Relaxed structures: Sn2Sb2Te5

In Sn2Sb2Te5, every Sb atom was replaced by As, In or Bi. Each began in the structure of Sn2Sb2Te5, and the atoms and the lattice relaxed within its symmetry.

Sn2Sb2Te5 (Cm), relaxed in r2SCAN (our DFT code):
{"group": "Cm", "cell": {"a": 13.973, "b": 6.238, "c": 9.897, "beta": 134.82}, "sites": [["Sb", "2a", 0.1911, 0.5, 0.5705], ["Sb", "2a", 0.3165, 0, 0.4171], ["Sn", "2a", 0.0935, 0, 0.8143], ["Sn", "2a", 0.482, 0, 0.9795], ["Te", "2a", 0.0037, 0, 0.0085], ["Te", "2a", 0.0979, 0.5, 0.7958], ["Te", "2a", 0.2007, 0, 0.5918], ["Te", "2a", 0.3057, 0.5, 0.4095], ["Te", "2a", 0.4087, 0, 0.2131]]}

Sn2Sb2Te5 (Cm), relaxed in r2SCAN+SOC (our DFT code):
{"group": "Cm", "cell": {"a": 13.986, "b": 6.242, "c": 9.894, "beta": 134.79}, "sites": [["Sb", "2a", 0.1898, 0.5, 0.5693], ["Sb", "2a", 0.3157, 0, 0.416], ["Sn", "2a", 0.0925, 0, 0.813], ["Sn", "2a", 0.4825, 0, 0.9795], ["Te", "2a", 0.0049, 0, 0.0103], ["Te", "2a", 0.0984, 0.5, 0.7964], ["Te", "2a", 0.2016, 0, 0.5934], ["Te", "2a", 0.3059, 0.5, 0.4096], ["Te", "2a", 0.4086, 0, 0.2125]]}

Sn2Sb2Te5 (Cm), relaxed in B1WC (VASP):
{"group": "Cm", "cell": {"a": 13.712, "b": 6.128, "c": 9.661, "beta": 134.73}, "sites": [["Sb", "2a", 0.114, 0, 0.4143], ["Sb", "2a", 0.4054, 0.5, 0.5882], ["Sn", "2a", 0.0025, 0.5, 0.0216], ["Sn", "2a", 0.286, 0, 0.1867], ["Te", "2a", 0.1053, 0.5, 0.4138], ["Te", "2a", 0.1933, 0, 0.7868], ["Te", "2a", 0.302, 0.5, 0.1995], ["Te", "2a", 0.3989, 0, 0.5967], ["Te", "2a", 0.4927, 0.5, 0.9923]]}

Sn2Sb2Te5 (Cm), relaxed in HSE06 (our DFT code):
{"group": "Cm", "cell": {"a": 13.949, "b": 6.208, "c": 9.892, "beta": 134.79}, "sites": [["Sb", "2a", 0.1909, 0.5, 0.5686], ["Sb", "2a", 0.3181, 0, 0.4178], ["Sn", "2a", 0.0923, 0, 0.8143], ["Sn", "2a", 0.4812, 0, 0.9765], ["Te", "2a", 0.0046, 0, 0.0096], ["Te", "2a", 0.0956, 0.5, 0.7931], ["Te", "2a", 0.2012, 0, 0.5915], ["Te", "2a", 0.3055, 0.5, 0.4114], ["Te", "2a", 0.4107, 0, 0.2173]]}

Sn2Sb2Te5 (Cm), relaxed in LDA (CP2K):
{"group": "Cm", "cell": {"a": 13.658, "b": 6.151, "c": 9.671, "beta": 134.91}, "sites": [["Sb", "2a", 0.1969, 0.5, 0.5787], ["Sb", "2a", 0.3162, 0, 0.4173], ["Sn", "2a", 0.0962, 0, 0.816], ["Sn", "2a", 0.4823, 0, 0.9797], ["Te", "2a", 0.1047, 0.5, 0.8041], ["Te", "2a", 0.1949, 0, 0.5885], ["Te", "2a", 0.3049, 0.5, 0.4017], ["Te", "2a", 0.4043, 0, 0.2062], ["Te", "2a", 0.4997, 0.5, 0.0077]]}

Sn2As2Te5 (Cm), unstable to distortion according to a learned potential, relaxed in PBEsol (our DFT code):
{"group": "Cm", "cell": {"a": 13.254, "b": 5.968, "c": 9.455, "beta": 134.34}, "sites": [["As", "2a", 0.1272, 0, 0.4326], ["As", "2a", 0.3979, 0.5, 0.5828], ["Sn", "2a", 0.0076, 0.5, 0.0258], ["Sn", "2a", 0.2784, 0, 0.1774], ["Te", "2a", 0.1159, 0.5, 0.4236], ["Te", "2a", 0.1849, 0, 0.7718], ["Te", "2a", 0.313, 0.5, 0.218], ["Te", "2a", 0.3948, 0, 0.591], ["Te", "2a", 0.4803, 0.5, 0.9769]]}

Sn2As2Te5 (Cm), unstable to distortion according to a learned potential, relaxed in HSE06 (our DFT code):
{"group": "Cm", "cell": {"a": 13.668, "b": 6.004, "c": 9.735, "beta": 134.54}, "sites": [["As", "2a", 0.1823, 0.5, 0.545], ["As", "2a", 0.3203, 0, 0.4417], ["Sn", "2a", 0.0926, 0, 0.8209], ["Sn", "2a", 0.4827, 0, 0.986], ["Te", "2a", 0.0073, 0, 0.0177], ["Te", "2a", 0.0883, 0.5, 0.77], ["Te", "2a", 0.2043, 0, 0.5814], ["Te", "2a", 0.3041, 0.5, 0.4152], ["Te", "2a", 0.4182, 0, 0.2223]]}

Sn2As2Te5 (Cm), unstable to distortion according to a learned potential, relaxed in LDA (CP2K):
{"group": "Cm", "cell": {"a": 13.202, "b": 5.948, "c": 9.415, "beta": 134.38}, "sites": [["As", "2a", 0.1266, 0, 0.4325], ["As", "2a", 0.399, 0.5, 0.5832], ["Sn", "2a", 0.0089, 0.5, 0.0279], ["Sn", "2a", 0.2781, 0, 0.1792], ["Te", "2a", 0.1139, 0.5, 0.4206], ["Te", "2a", 0.1859, 0, 0.7739], ["Te", "2a", 0.3109, 0.5, 0.2135], ["Te", "2a", 0.3955, 0, 0.5913], ["Te", "2a", 0.4812, 0.5, 0.9778]]}

Sn2In2Te5 (Cm), unstable to distortion according to a learned potential, relaxed in PBEsol (our DFT code):
{"group": "Cm", "cell": {"a": 13.418, "b": 6.16, "c": 9.485, "beta": 134.84}, "sites": [["In", "2a", 0.2006, 0.5, 0.8139], ["In", "2a", 0.3119, 0, 0.2112], ["Sn", "2a", 0.0997, 0, 0.3868], ["Sn", "2a", 0.4858, 0, 0.9856], ["Te", "2a", 0.1084, 0.5, 0.4141], ["Te", "2a", 0.1907, 0, 0.7952], ["Te", "2a", 0.3014, 0.5, 0.207], ["Te", "2a", 0.4026, 0, 0.5994], ["Te", "2a", 0.4989, 0.5, 0.9868]]}

Sn2In2Te5 (Cm), unstable to distortion according to a learned potential, relaxed in HSE06 (our DFT code):
{"group": "Cm", "cell": {"a": 13.81, "b": 6.25, "c": 9.619, "beta": 133.4}, "sites": [["In", "2a", 0.1674, 0.5, 0.5562], ["In", "2a", 0.3014, 0, 0.3958], ["Sn", "2a", 0.0974, 0, 0.8054], ["Sn", "2a", 0.4938, 0, 0.9995], ["Te", "2a", 0.0207, 0, 0.0233], ["Te", "2a", 0.0899, 0.5, 0.7676], ["Te", "2a", 0.2212, 0, 0.6138], ["Te", "2a", 0.3079, 0.5, 0.4366], ["Te", "2a", 0.4003, 0, 0.2017]]}

Sn2In2Te5 (Cm), unstable to distortion according to a learned potential, relaxed in LDA (CP2K):
{"group": "Cm", "cell": {"a": 13.355, "b": 6.125, "c": 9.442, "beta": 134.83}, "sites": [["In", "2a", 0.2003, 0.5, 0.8138], ["In", "2a", 0.3125, 0, 0.2115], ["Sn", "2a", 0.0993, 0, 0.3856], ["Sn", "2a", 0.4844, 0, 0.9838], ["Te", "2a", 0.1089, 0.5, 0.4144], ["Te", "2a", 0.1915, 0, 0.7958], ["Te", "2a", 0.3013, 0.5, 0.2067], ["Te", "2a", 0.4022, 0, 0.5996], ["Te", "2a", 0.4996, 0.5, 0.9888]]}

Sn2Bi2Te5 (Cm), relaxed in r2SCAN (our DFT code):
{"group": "Cm", "cell": {"a": 14.169, "b": 6.325, "c": 10.008, "beta": 134.61}, "sites": [["Bi", "2a", 0.1848, 0.5, 0.7972], ["Bi", "2a", 0.314, 0, 0.214], ["Sn", "2a", 0.0892, 0, 0.37], ["Sn", "2a", 0.4859, 0, 0.983], ["Te", "2a", 0.0054, 0, 0.0053], ["Te", "2a", 0.1012, 0.5, 0.4037], ["Te", "2a", 0.2076, 0, 0.8141], ["Te", "2a", 0.3068, 0.5, 0.2036], ["Te", "2a", 0.4051, 0, 0.6092]]}

Sn2Bi2Te5 (Cm), relaxed in r2SCAN+SOC (our DFT code):
{"group": "Cm", "cell": {"a": 14.162, "b": 6.321, "c": 9.993, "beta": 134.5}, "sites": [["Bi", "2a", 0.1813, 0.5, 0.7943], ["Bi", "2a", 0.312, 0, 0.2112], ["Sn", "2a", 0.0893, 0, 0.3703], ["Sn", "2a", 0.487, 0, 0.9856], ["Te", "2a", 0.0065, 0, 0.0059], ["Te", "2a", 0.1042, 0.5, 0.404], ["Te", "2a", 0.209, 0, 0.8112], ["Te", "2a", 0.3091, 0.5, 0.2078], ["Te", "2a", 0.4016, 0, 0.6097]]}

Sn2Bi2Te5 (Cm), relaxed in B1WC (VASP):
{"group": "Cm", "cell": {"a": 13.897, "b": 6.212, "c": 9.842, "beta": 134.73}, "sites": [["Bi", "2a", 0.1871, 0.5, 0.7959], ["Bi", "2a", 0.3118, 0, 0.2125], ["Sn", "2a", 0.0924, 0, 0.3781], ["Sn", "2a", 0.4873, 0, 0.9829], ["Te", "2a", 0.0047, 0, 0.0033], ["Te", "2a", 0.1061, 0.5, 0.4084], ["Te", "2a", 0.2028, 0, 0.8063], ["Te", "2a", 0.3054, 0.5, 0.2071], ["Te", "2a", 0.4024, 0, 0.6056]]}

Sn2Bi2Te5 (Cm), relaxed in HSE06 (our DFT code):
{"group": "Cm", "cell": {"a": 14.152, "b": 6.299, "c": 9.992, "beta": 134.59}, "sites": [["Bi", "2a", 0.1845, 0.5, 0.7969], ["Bi", "2a", 0.3143, 0, 0.2146], ["Sn", "2a", 0.0885, 0, 0.3692], ["Sn", "2a", 0.4862, 0, 0.9838], ["Te", "2a", 0.0059, 0, 0.0066], ["Te", "2a", 0.0989, 0.5, 0.4024], ["Te", "2a", 0.209, 0, 0.8163], ["Te", "2a", 0.3062, 0.5, 0.2006], ["Te", "2a", 0.4066, 0, 0.6096]]}

Sn2Bi2Te5 (Cm), relaxed in LDA (CP2K):
{"group": "Cm", "cell": {"a": 13.826, "b": 6.23, "c": 9.773, "beta": 134.87}, "sites": [["Bi", "2a", 0.1933, 0.5, 0.8086], ["Bi", "2a", 0.3167, 0, 0.2144], ["Sn", "2a", 0.0927, 0, 0.3728], ["Sn", "2a", 0.4836, 0, 0.9834], ["Te", "2a", 0.0007, 0, 0.9959], ["Te", "2a", 0.1084, 0.5, 0.4064], ["Te", "2a", 0.198, 0, 0.8015], ["Te", "2a", 0.3059, 0.5, 0.2116], ["Te", "2a", 0.4008, 0, 0.6054]]}

Sn2As2Te5 (Cm), held on the lattice of Sn2Sb2Te5, relaxed in r2SCAN (our DFT code):
{"group": "Cm", "cell": {"a": 13.956, "b": 6.258, "c": 9.874, "beta": 134.85}, "sites": [["As", "2a", 0.1781, 0.5, 0.5403], ["As", "2a", 0.3214, 0, 0.4481], ["Sn", "2a", 0.0875, 0, 0.8168], ["Sn", "2a", 0.485, 0, 0.987], ["Te", "2a", 0.0081, 0, 0.0153], ["Te", "2a", 0.0878, 0.5, 0.7716], ["Te", "2a", 0.2076, 0, 0.5842], ["Te", "2a", 0.3032, 0.5, 0.4171], ["Te", "2a", 0.4214, 0, 0.2195]]}

Sn2As2Te5 (Cm), held on the lattice of Sn2Sb2Te5, relaxed in PBEsol (our DFT code):
{"group": "Cm", "cell": {"a": 13.672, "b": 6.187, "c": 9.683, "beta": 134.85}, "sites": [["As", "2a", 0.1269, 0, 0.4415], ["As", "2a", 0.3901, 0.5, 0.575], ["Sn", "2a", 0.0023, 0.5, 0.0185], ["Sn", "2a", 0.2782, 0, 0.183], ["Te", "2a", 0.1222, 0.5, 0.4212], ["Te", "2a", 0.1895, 0, 0.7723], ["Te", "2a", 0.3145, 0.5, 0.2245], ["Te", "2a", 0.3867, 0, 0.5848], ["Te", "2a", 0.4896, 0.5, 0.979]]}

Sn2As2Te5 (Cm), held on the lattice of Sn2Sb2Te5, relaxed in HSE06 (our DFT code):
{"group": "Cm", "cell": {"a": 13.952, "b": 6.23, "c": 9.873, "beta": 134.84}, "sites": [["As", "2a", 0.18, 0.5, 0.5422], ["As", "2a", 0.3223, 0, 0.4492], ["Sn", "2a", 0.0869, 0, 0.8169], ["Sn", "2a", 0.4846, 0, 0.9875], ["Te", "2a", 0.0062, 0, 0.012], ["Te", "2a", 0.0848, 0.5, 0.7673], ["Te", "2a", 0.2084, 0, 0.5834], ["Te", "2a", 0.3025, 0.5, 0.4189], ["Te", "2a", 0.4243, 0, 0.2226]]}

Sn2As2Te5 (Cm), held on the lattice of Sn2Sb2Te5, relaxed in LDA (CP2K):
{"group": "Cm", "cell": {"a": 13.622, "b": 6.174, "c": 9.641, "beta": 134.87}, "sites": [["As", "2a", 0.1853, 0.5, 0.5593], ["As", "2a", 0.3155, 0, 0.4252], ["Sn", "2a", 0.093, 0, 0.8155], ["Sn", "2a", 0.4827, 0, 0.9805], ["Te", "2a", 0.0099, 0, 0.0196], ["Te", "2a", 0.0919, 0.5, 0.7779], ["Te", "2a", 0.202, 0, 0.5818], ["Te", "2a", 0.3028, 0.5, 0.4146], ["Te", "2a", 0.4168, 0, 0.2255]]}
